Relaxed structures: InAl2As3

In InAl2As3, every As atom was replaced by P or Sb. Each began in the structure of InAl2As3, and the atoms and the lattice relaxed within its symmetry.

InAl2As3 (P3m1), relaxed in LDA (VASP):
{"group": "P3m1", "cell": {"a": 4.082, "c": 10.008}, "sites": [["Al", "1b", "1/3", "2/3", 0.9947], ["Al", "1c", "2/3", "1/3", 0.6731], ["As", "1a", 0, 0, 0.0707], ["As", "1b", "1/3", "2/3", 0.7499], ["As", "1c", "2/3", "1/3", 0.4303], ["In", "1a", 0, 0, 0.3313]]}

InAl2P3 (P3m1), relaxed in LDA (VASP):
{"group": "P3m1", "cell": {"a": 3.939, "c": 9.658}, "sites": [["Al", "1b", "1/3", "2/3", 0.9943], ["Al", "1c", "2/3", "1/3", 0.6733], ["In", "1a", 0, 0, 0.3314], ["P", "1a", 0, 0, 0.0702], ["P", "1b", "1/3", "2/3", 0.7498], ["P", "1c", "2/3", "1/3", 0.431]]}

InAl2Sb3 (P3m1), relaxed in LDA (VASP):
{"group": "P3m1", "cell": {"a": 4.412, "c": 10.805}, "sites": [["Al", "1b", "1/3", "2/3", 0.9961], ["Al", "1c", "2/3", "1/3", 0.6718], ["In", "1a", 0, 0, 0.3316], ["Sb", "1a", 0, 0, 0.0734], ["Sb", "1b", "1/3", "2/3", 0.7498], ["Sb", "1c", "2/3", "1/3", 0.4272]]}

InAl2P3 (P3m1), held on the lattice of InAl2As3, relaxed in LDA (VASP):
{"group": "P3m1", "cell": {"a": 4.082, "c": 10.01}, "sites": [["Al", "1b", "1/3", "2/3", 0.9938], ["Al", "1c", "2/3", "1/3", 0.672], ["In", "1a", 0, 0, 0.3331], ["P", "1a", 0, 0, 0.0711], ["P", "1b", "1/3", "2/3", 0.7499], ["P", "1c", "2/3", "1/3", 0.4301]]}
